Crystal record: Pb3Ge4 (R-3m)

This crystal was modelled from Sn3Ge4 (R-3m; itself made from Ge by substitution) by replacing Sn by Pb.

The geometry is from r2SCAN (500 eV cutoff) under symmetry constraints. Values from PBEsol follow a separate relaxation.

Computing times, on virtual CPUs of a shared AMD EPYC server
Method | k-points | One run
r2SCAN | 8×8×8 | 2.4 min on 2 CPUs
PBEsol | 8×8×8 | 2.7 min on 2 CPUs
HSE06 | 5×5×5 | 54 s on 12 CPUs
One run is the wall time to compute the 14-atom cell from scratch, at fixed geometry with those k-points, plus any analysis of its bands, orbitals and charges, which differs between methods.

For the thermal conductivity, force constants were fitted to randomly displaced supercells, with k-meshes of their own, for the phonons' Boltzmann equation with three-phonon, four-phonon and isotope scattering. The crystal is perfect, ordered and at its 0 K volume, and conduction and scattering by electrons are left out. With r2SCAN or PBEsol, half of about 90 measured crystals came within a fifth and nine in ten within a factor of 2, not counting the softest and most anharmonic, for which no value is given. Where a gap was too narrow for Born charges, long-range dipole forces are left out, which in tests changed a value by up to about 10%. A random alloy can conduct several times less than an ordered one, and tens of times less if its masses differ widely. A learned potential lacks long-range dipole forces, and is typically 10 to 25% from DFT.

The crystal is trigonal (R-3m). Its primitive cell in POSCAR format:
Pb3Ge4
1.0
-4.4158 0 0
2.2079 -3.8242 0
2.2079 1.2747 25.4047
Ge Pb
8 6
Direct
0.2593 0.6296 0.8889
0.4631 0.2315 0.6946
0.032 0.516 0.548
0.968 0.484 0.452
0.5369 0.7685 0.3054
0.7407 0.3704 0.1111
0.676 0.338 0.014
0.324 0.662 0.986
0.9007 0.9503 0.851
0.8217 0.9109 0.7326
0.3913 0.1956 0.5869
0.6087 0.8044 0.4131
0.1783 0.0891 0.2674
0.0993 0.0497 0.149

Formation energy (eV/atom): r2SCAN gives 0.204, PBEsol gives 0.252
Volume per atom (Å³): r2SCAN gives 30.64, PBEsol gives 30.37
Mean lattice thermal conductivity at 300 K (W/(m K)): r2SCAN gives 6.9, PBEsol gives 4.3
Bulk modulus (GPa): PBEsol gives 43

It has no band gap in r2SCAN, and the states at the Fermi level are mainly Ge p and Pb p. With a new fit of force constants to other supercells, with denser k-meshes, and a denser mesh of phonons, r2SCAN gives a mean lattice thermal conductivity at 300 K of 7.7 W/(m K).

At 0 K, r2SCAN finds no imaginary vibration at the zone centre. In r2SCAN it is unstable against its elements.